Relaxed structures: Fe3Co4

One point defect at a time was put into Fe3Co4: Co vacancy (next to 2 Co and 6 Fe); Co vacancy (next to 4 Co and 4 Fe). The perfect cell has 28 atoms. Its lattice was held, and the atoms relaxed.

Fe3Co4 (R3m), spin-polarized, relaxed in PBEsol (VASP):
{"group": "R3m", "cell": {"a": 3.944, "c": 16.903}, "sites": [["Co", "3a", 0, 0, 0.1412], ["Co", "3a", 0, 0, 0.2858], ["Co", "3a", 0, 0, 0.4297], ["Co", "3a", 0, 0, 0.713], ["Fe", "3a", 0, 0, 0.0001], ["Fe", "3a", 0, 0, 0.5707], ["Fe", "3a", 0, 0, 0.8557]]}

A neutral Co vacancy (next to 2 Co and 6 Fe) in Fe3Co4 (R3m), 28-atom cell, spin-polarized, relaxed in PBEsol (VASP):
{"group": "R3m", "cell": {"a": 7.889, "c": 16.903}, "sites": [["Co", "3a", 0, 0, 0.1451], ["Co", "3a", 0, 0, 0.424], ["Co", "3a", 0, 0, 0.7118], ["Co", "9b", 0.0001, 0.5, 0.4301], ["Co", "9b", 0.0006, 0.5003, 0.286], ["Co", "9b", 0.0019, 0.501, 0.7141], ["Co", "9b", 0.1669, 0.3338, 0.474], ["Fe", "3a", 0, 0, 0.0014], ["Fe", "3a", 0, 0, 0.5687], ["Fe", "3a", 0, 0, 0.8565], ["Fe", "9b", 0.0104, 0.5052, 0.9982], ["Fe", "9b", 0.1674, 0.3348, 0.1887], ["Fe", "9b", 0.17, 0.3401, 0.9061]]}

A neutral Co vacancy (next to 4 Co and 4 Fe) in Fe3Co4 (R3m), 28-atom cell, spin-polarized, relaxed in PBEsol (VASP):
{"group": "R3m", "cell": {"a": 7.889, "c": 16.903}, "sites": [["Co", "3a", 0, 0, 0.2836], ["Co", "3a", 0, 0, 0.428], ["Co", "3a", 0, 0, 0.7151], ["Co", "9b", 0.1669, 0.3339, 0.4744], ["Co", "9b", 0.1676, 0.3353, 0.6195], ["Co", "9b", 0.169, 0.338, 0.046], ["Co", "9b", 0.1714, 0.3427, 0.7637], ["Fe", "3a", 0, 0, 0.0107], ["Fe", "3a", 0, 0, 0.5695], ["Fe", "3a", 0, 0, 0.8568], ["Fe", "9b", 0.0016, 0.5008, 0.5712], ["Fe", "9b", 0.0105, 0.5053, 0.853], ["Fe", "9b", 0.1676, 0.3351, 0.3321]]}
